Relaxed structures: Mg3Cd5S6Se2

One point defect at a time was put into Mg3Cd5S6Se2: S vacancy (site 3 of 6); S vacancy (site 6 of 6); Li interstitial. The perfect cell has 32 atoms. Its lattice was held, and the atoms relaxed.

Mg3Cd5S6Se2 (Cm), relaxed in r2SCAN:
{"group": "Cm", "cell": {"a": 27.914, "b": 4.159, "c": 7.185, "beta": 104.86}, "sites": [["Cd", "2a", 0.002, 0.5, 0.8338], ["Cd", "2a", 0.1245, 0.5, 0.3011], ["Cd", "2a", 0.2521, 0.5, 0.0863], ["Cd", "2a", 0.3722, 0.5, 0.5481], ["Cd", "2a", 0.3738, 0, 0.0317], ["Mg", "2a", 0.0036, 0, 0.3361], ["Mg", "2a", 0.1233, 0, 0.7807], ["Mg", "2a", 0.2487, 0, 0.582], ["S", "2a", 0.0298, 0.5, 0.2039], ["S", "2a", 0.0325, 0, 0.6897], ["S", "2a", 0.1572, 0, 0.4989], ["S", "2a", 0.2774, 0.5, 0.4553], ["S", "2a", 0.2797, 0, 0.9358], ["S", "2a", 0.4071, 0, 0.737], ["Se", "2a", 0.1538, 0.5, 0.9813], ["Se", "2a", 0.4084, 0.5, 0.2445]]}

Mg3Cd5S6Se2 (Cm), relaxed in PBEsol:
{"group": "Cm", "cell": {"a": 27.736, "b": 4.135, "c": 7.134, "beta": 104.89}, "sites": [["Cd", "2a", 0.1264, 0.5, 0.9689], ["Cd", "2a", 0.1276, 0, 0.4517], ["Cd", "2a", 0.2475, 0, 0.9135], ["Cd", "2a", 0.3757, 0, 0.6989], ["Cd", "2a", 0.4984, 0, 0.1664], ["Mg", "2a", 0.2512, 0.5, 0.4187], ["Mg", "2a", 0.3768, 0.5, 0.2186], ["Mg", "2a", 0.4963, 0.5, 0.664], ["S", "2a", 0.0931, 0.5, 0.2634], ["S", "2a", 0.2202, 0.5, 0.0628], ["S", "2a", 0.2221, 0, 0.5457], ["S", "2a", 0.3432, 0.5, 0.503], ["S", "2a", 0.4681, 0.5, 0.3081], ["S", "2a", 0.4701, 0, 0.7977], ["Se", "2a", 0.092, 0, 0.7564], ["Se", "2a", 0.3455, 0, 0.0163]]}

A neutral S vacancy (site 3 of 6) in Mg3Cd5S6Se2 (Cm), 32-atom cell, relaxed in r2SCAN:
31
Lattice="-1.8455 -4.1588 6.9443 1.8455 -4.1588 -6.9443 13.9568 -2.0794 0.005" pbc="T T T"
Se 12.73 -6.304 -5.23
Mg 1.292 -4.172 -4.6
S 8.792 -6.307 -3.806
Mg 7.716 -4.159 -3.656
S 5.309 -4.157 -3.563
Cd 11.266 -6.191 -3.045
S 1.447 -4.123 -2.125
S 11.828 -8.319 -1.757
S 11.61 -4.16 -1.576
Mg 3.849 -4.146 -1.548
Cd 0.349 -6.241 -1.142
Cd 14.161 -4.155 -1.102
S 7.876 -8.315 -0.325
Se 4.518 -6.188 -0.143
Se 4.548 -2.128 -0.132
Cd 10.342 -8.31 0.302
Cd 9.719 -4.164 0.334
Cd 7.179 -5.816 0.511
Cd 7.196 -2.506 0.518
S 0.449 -6.231 1.441
S 0.48 -2.088 1.455
Se 10.892 -6.17 1.73
Cd 2.948 -6.188 2.003
Cd 2.975 -2.132 2.003
Mg -0.548 -4.147 2.382
S 6.941 -6.169 3.133
S 3.484 -4.163 3.464
Cd 9.409 -6.287 3.902
Mg 5.864 -4.159 4.157
S -0.352 -4.194 4.864
Mg 2.072 -4.169 5.467

A neutral S vacancy (site 3 of 6) in Mg3Cd5S6Se2 (Cm), 32-atom cell, relaxed in PBEsol:
31
Lattice="-1.8347 -4.1353 6.8938 1.8347 -4.1353 -6.8938 13.8682 -2.0676 0.0031" pbc="T T T"
Se 12.635 -6.275 -5.205
Mg 1.286 -4.148 -4.572
S 8.756 -6.281 -3.788
Mg 7.675 -4.136 -3.641
S 5.265 -4.133 -3.548
Cd 11.199 -6.156 -3.022
S 1.412 -4.097 -2.098
S 11.747 -8.273 -1.746
S 11.526 -4.136 -1.566
Mg 3.814 -4.121 -1.529
Cd 0.336 -6.206 -1.136
Cd 14.055 -4.131 -1.093
S 7.819 -8.268 -0.3
Se 4.514 -6.151 -0.127
Se 4.544 -2.117 -0.116
Cd 10.269 -8.263 0.297
Cd 9.645 -4.141 0.319
Cd 7.149 -5.781 0.514
Cd 7.168 -2.495 0.521
S 0.458 -6.195 1.419
S 0.49 -2.076 1.435
Se 10.809 -6.129 1.704
Cd 2.933 -6.155 1.986
Cd 2.961 -2.117 1.986
Mg -0.543 -4.124 2.363
S 6.916 -6.124 3.101
S 3.453 -4.139 3.427
Cd 9.353 -6.252 3.872
Mg 5.828 -4.135 4.134
S -0.372 -4.173 4.843
Mg 2.054 -4.145 5.434

A neutral S vacancy (site 6 of 6) in Mg3Cd5S6Se2 (Cm), 32-atom cell, relaxed in r2SCAN:
31
Lattice="-1.8455 -4.1588 6.9443 1.8455 -4.1588 -6.9443 13.9568 -2.0794 0.005" pbc="T T T"
Se 12.768 -6.25 -5.282
Cd 4.894 -5.671 -4.598
Mg 1.304 -4.164 -4.602
S 8.747 -6.249 -3.853
Cd 11.237 -6.246 -3.145
Mg 7.788 -4.153 -3.019
S 1.387 -4.157 -2.114
S 11.858 -8.331 -1.841
S 11.84 -4.147 -1.85
Cd 0.36 -6.293 -1.075
Mg 3.53 -4.155 -1.052
Cd 0.344 -2.027 -1.076
S 7.873 -4.159 -0.566
S 7.934 -8.314 -0.528
Se 4.282 -6.328 -0.088
Se 4.298 -1.99 -0.083
Cd 10.372 -8.308 0.198
Cd 10.334 -4.169 0.175
Cd 6.85 -6.25 0.504
Cd 6.869 -2.064 0.516
S 0.554 -6.29 1.482
S 0.561 -2.03 1.479
Se 11.015 -6.226 1.654
Mg -0.404 -4.157 2.324
Cd 3.043 -6.801 2.35
S 6.913 -6.224 3.079
S 3.427 -4.162 3.28
Cd 9.414 -6.231 3.747
Mg 5.771 -4.161 3.952
S -0.367 -4.163 4.784
Mg 2.049 -4.163 5.277

A neutral S vacancy (site 6 of 6) in Mg3Cd5S6Se2 (Cm), 32-atom cell, relaxed in PBEsol:
31
Lattice="-1.8347 -4.1353 6.8938 1.8347 -4.1353 -6.8938 13.8682 -2.0676 0.0031" pbc="T T T"
Se 12.661 -6.219 -5.252
Cd 4.846 -5.675 -4.564
Mg 1.281 -4.141 -4.578
S 8.699 -6.21 -3.825
Cd 11.159 -6.207 -3.115
Mg 7.686 -4.128 -3.014
S 1.381 -4.134 -2.099
S 11.787 -8.28 -1.827
S 11.774 -4.126 -1.832
Mg 3.599 -4.132 -1.172
Cd 0.362 -6.246 -1.072
Cd 0.35 -2.027 -1.071
S 7.813 -4.137 -0.555
S 7.885 -8.265 -0.51
Se 4.258 -6.284 -0.056
Se 4.277 -1.987 -0.053
Cd 10.308 -8.255 0.196
Cd 10.256 -4.151 0.161
Cd 6.814 -6.215 0.51
Cd 6.836 -2.051 0.519
S 0.559 -6.257 1.464
S 0.568 -2.017 1.463
Se 10.934 -6.186 1.644
Cd 3.004 -6.731 2.333
Mg -0.398 -4.134 2.313
S 6.881 -6.191 3.058
S 3.389 -4.139 3.248
Cd 9.353 -6.199 3.733
Mg 5.736 -4.137 3.924
S -0.375 -4.14 4.77
Mg 2.04 -4.139 5.263

A neutral Li interstitial in Mg3Cd5S6Se2 (Cm), 32-atom cell, relaxed in r2SCAN:
33
Lattice="-1.8455 -4.1588 6.9443 1.8455 -4.1588 -6.9443 13.9568 -2.0794 0.005" pbc="T T T"
Se 12.743 -6.277 -5.219
Mg 1.293 -4.163 -4.614
S 8.793 -6.313 -3.84
S 5.417 -4.154 -3.442
Cd 11.27 -6.193 -3.027
Mg 7.812 -4.154 -2.9
S 1.52 -4.183 -2.179
S 11.858 -8.314 -1.788
S 12.013 -4.161 -1.812
Mg 3.869 -4.17 -1.549
Cd 0.387 -6.226 -1.132
Cd 0.541 -2.092 -1.107
S 7.954 -8.32 -0.464
S 7.962 -4.158 -0.388
Se 4.243 -6.239 -0.117
Se 4.224 -2.075 -0.136
Cd 10.504 -4.165 0.135
Cd 10.395 -8.325 0.264
Cd 6.776 -6.311 0.49
Cd 6.759 -2.008 0.48
S 0.422 -6.243 1.438
S 0.452 -2.074 1.448
Se 10.911 -6.212 1.717
Cd 2.869 -6.261 2.141
Li 8.239 -4.151 2.098
Cd 2.899 -2.057 2.153
Mg -0.537 -4.153 2.331
S 6.962 -6.158 3.109
S 3.441 -4.163 3.48
Cd 9.446 -6.28 3.913
Mg 5.791 -4.159 4.073
S -0.378 -4.136 4.769
Mg 1.957 -4.145 5.408

A neutral Li interstitial in Mg3Cd5S6Se2 (Cm), 32-atom cell, relaxed in PBEsol:
33
Lattice="-1.8347 -4.1353 6.8938 1.8347 -4.1353 -6.8938 13.8682 -2.0676 0.0031" pbc="T T T"
Se 12.647 -6.248 -5.193
Mg 1.283 -4.141 -4.58
S 8.751 -6.277 -3.818
S 5.374 -4.128 -3.437
Cd 11.194 -6.159 -3.009
Mg 7.767 -4.13 -2.892
S 1.487 -4.163 -2.146
S 11.772 -8.267 -1.779
S 11.931 -4.137 -1.809
Mg 3.843 -4.145 -1.537
Cd 0.367 -6.192 -1.121
Cd 0.528 -2.079 -1.105
S 7.899 -8.273 -0.443
S 7.907 -4.136 -0.387
Se 4.232 -6.201 -0.097
Se 4.214 -2.066 -0.116
Cd 10.424 -4.144 0.117
Cd 10.321 -8.278 0.258
Cd 6.749 -6.265 0.497
Cd 6.733 -2.008 0.486
S 0.422 -6.207 1.419
S 0.457 -2.06 1.423
Se 10.83 -6.174 1.695
Cd 2.845 -6.224 2.124
Li 8.262 -4.128 2.094
Cd 2.877 -2.046 2.138
Mg -0.531 -4.126 2.313
S 6.931 -6.123 3.083
S 3.408 -4.14 3.441
Cd 9.381 -6.244 3.88
Mg 5.755 -4.135 4.041
S -0.396 -4.109 4.75
Mg 1.943 -4.121 5.379
